Relaxed structures: Pu4CeCo3

In Pu4CeCo3, every Ce atom was replaced by Y, La or Lu. Each began in the structure of Pu4CeCo3, and the atoms and the lattice relaxed within its symmetry.

Pu4CeCo3 (I4/mcm), spin-polarized, unstable to distortion according to a learned potential, relaxed in PBEsol (our DFT code) (doubtful):
{"group": "I4/mcm", "cell": {"a": 10.276, "c": 5.595}, "sites": [["Ce", "4b", 0, 0.5, 0.25], ["Co", "4a", 0, 0, 0.25], ["Co", "8h", 0.1577, 0.3423, 0.5], ["Pu", "16k", 0.0898, 0.2149, 0]]}

Pu4CeCo3 (I4/mcm), spin-polarized, unstable to distortion according to a learned potential, relaxed in r2SCAN (our DFT code) (doubtful):
{"group": "I4/mcm", "cell": {"a": 10.514, "c": 6.016}, "sites": [["Ce", "4b", 0, 0.5, 0.25], ["Co", "4a", 0, 0, 0.25], ["Co", "8h", 0.1511, 0.3489, 0.5], ["Pu", "16k", 0.0862, 0.2119, 0]]}

Pu4YCo3 (I4/mcm), spin-polarized, unstable to distortion according to a learned potential, relaxed in BEEF-vdW (VASP) (doubtful):
{"group": "I4/mcm", "cell": {"a": 10.662, "c": 6.077}, "sites": [["Co", "4a", 0, 0, 0.25], ["Co", "8h", 0.1594, 0.3406, 0.5], ["Pu", "16k", 0.0833, 0.2122, 0], ["Y", "4b", 0, 0.5, 0.25]]}

Pu4YCo3 (I4/mcm), spin-polarized, unstable to distortion according to a learned potential, relaxed in r2SCAN (our DFT code) (doubtful):
{"group": "I4/mcm", "cell": {"a": 10.491, "c": 6.162}, "sites": [["Co", "4a", 0, 0, 0.25], ["Co", "8h", 0.1609, 0.3391, 0.5], ["Pu", "16k", 0.083, 0.2122, 0], ["Y", "4b", 0, 0.5, 0.25]]}

Pu4LaCo3 (I4/mcm), spin-polarized, unstable to distortion according to a learned potential, relaxed in BEEF-vdW (VASP) (doubtful):
{"group": "I4/mcm", "cell": {"a": 10.77, "c": 6.127}, "sites": [["Co", "4a", 0, 0, 0.25], ["Co", "8h", 0.1635, 0.3365, 0.5], ["La", "4b", 0, 0.5, 0.25], ["Pu", "16k", 0.0851, 0.2085, 0]]}

Pu4LaCo3 (I4/mcm), spin-polarized, unstable to distortion according to a learned potential, relaxed in r2SCAN (our DFT code) (doubtful):
{"group": "I4/mcm", "cell": {"a": 10.59, "c": 6.171}, "sites": [["Co", "4a", 0, 0, 0.25], ["Co", "8h", 0.1638, 0.3362, 0.5], ["La", "4b", 0, 0.5, 0.25], ["Pu", "16k", 0.086, 0.2084, 0]]}

Pu4LuCo3 (I4/mcm), spin-polarized, unstable to distortion according to a learned potential, relaxed in BEEF-vdW (VASP) (doubtful):
{"group": "I4/mcm", "cell": {"a": 10.615, "c": 6.018}, "sites": [["Co", "4a", 0, 0, 0.25], ["Co", "8h", 0.1571, 0.3429, 0.5], ["Lu", "4b", 0, 0.5, 0.25], ["Pu", "16k", 0.0827, 0.2142, 0]]}

Pu4LuCo3 (I4/mcm), spin-polarized, unstable to distortion according to a learned potential, relaxed in r2SCAN (our DFT code) (doubtful):
{"group": "I4/mcm", "cell": {"a": 10.424, "c": 6.086}, "sites": [["Co", "4a", 0, 0, 0.25], ["Co", "8h", 0.1576, 0.3424, 0.5], ["Lu", "4b", 0, 0.5, 0.25], ["Pu", "16k", 0.0815, 0.2151, 0]]}
